Relaxed structures: Hf3ZrO8

In Hf3ZrO8, every O atom was replaced by S or Se. Each began in the structure of Hf3ZrO8, and the atoms and the lattice relaxed within its symmetry.

Hf3ZrS8 (P-42m), unstable to distortion according to a learned potential, relaxed in PBEsol (VASP):
{"group": "P-42m", "cell": {"a": 6.155, "c": 6.246}, "sites": [["Hf", "1a", 0, 0, 0], ["Hf", "2f", 0, 0.5, 0.5], ["S", "4n", 0.2325, 0.2325, 0.2171], ["S", "4n", 0.2827, 0.2827, 0.7037], ["Zr", "1d", 0.5, 0.5, 0]]}

Hf3ZrS8 (P-42m), unstable to distortion according to a learned potential, relaxed in r2SCAN (VASP):
{"group": "P-42m", "cell": {"a": 6.199, "c": 6.352}, "sites": [["Hf", "1a", 0, 0, 0], ["Hf", "2f", 0, 0.5, 0.5], ["S", "4n", 0.2344, 0.2344, 0.2072], ["S", "4n", 0.2804, 0.2804, 0.6966], ["Zr", "1d", 0.5, 0.5, 0]]}

Hf3ZrSe8 (P-42m), unstable to distortion according to a learned potential, relaxed in r2SCAN (VASP):
{"group": "P-42m", "cell": {"a": 6.516, "c": 6.695}, "sites": [["Hf", "1a", 0, 0, 0], ["Hf", "2f", 0, 0.5, 0.5], ["Se", "4n", 0.2357, 0.2357, 0.2066], ["Se", "4n", 0.2781, 0.2781, 0.6971], ["Zr", "1d", 0.5, 0.5, 0]]}
